Trigonal Cu2Co7Ag3 from first principles

Cu2Co7Ag3 was modelled from Rh2Co7Ag3 (P3m1; itself made from Co by substitution) by replacing Rh by Cu.

Method
The geometry is from PBEsol (VASP, 500 eV cutoff) under symmetry constraints. Values from the machine-learned potential MACE-MPA-0 follow a separate relaxation.

Computing times, on virtual CPUs of a shared server
Method | k-points | Work | Runs | Total CPU time
PBEsol (VASP) | 13×13×1 | 4 cells of 12 atoms, relaxed | 32 | 8 h
MACE-MPA-0 | n/a | 4 cells of 12 atoms, relaxed, some with phonons and elastic constants | 192 | 2.3 min
This crystal was computed as one of a series. A total includes any relaxation, mostly from another method's geometry, and further runs for band edges, spin states, other properties or references, whose cells and meshes can differ.

The density of states is a broadened average over interpolated bands, and can be 20% or more from the value at the Fermi level itself. The spins were started parallel, and another order may lie lower.

Structure
The crystal is trigonal (P3m1). Its primitive cell in fractional coordinates:
a, b, c = 2.588, 2.588, 25.37 Å; α, β, γ = 90°, 90°, 120°
Co 0.3333 0.6667 0.1045
Co 0 0 0.1787
Co 0.6667 0.3333 0.2553
Co 0 0 0.3317
Co 0.3333 0.6667 0.4062
Co 0 0 0.6658
Co 0 0 0.8239
Cu 0 0 0.4855
Cu 0.3333 0.6667 0.7449
Ag 0 0 0.014
Ag 0.6667 0.3333 0.5757
Ag 0.6667 0.3333 0.9137

Properties
Formation energy (eV/atom): PBEsol gives 0.248, MACE-MPA-0 gives 0.243
Spin moment per atom (μB): PBEsol gives 0.97
Volume per atom (Å³): PBEsol gives 12.26, MACE-MPA-0 gives 13.01
Bulk modulus (GPa): MACE-MPA-0 gives 142
Density of states within 0.4 eV of E_F (states/eV per atom): PBEsol gives 0.93

It has no band gap in PBEsol, and the states at the Fermi level are mainly Co d.

Stability
At 0 K, MACE-MPA-0 finds no imaginary vibration at the zone centre. In PBEsol it is unstable against its elements.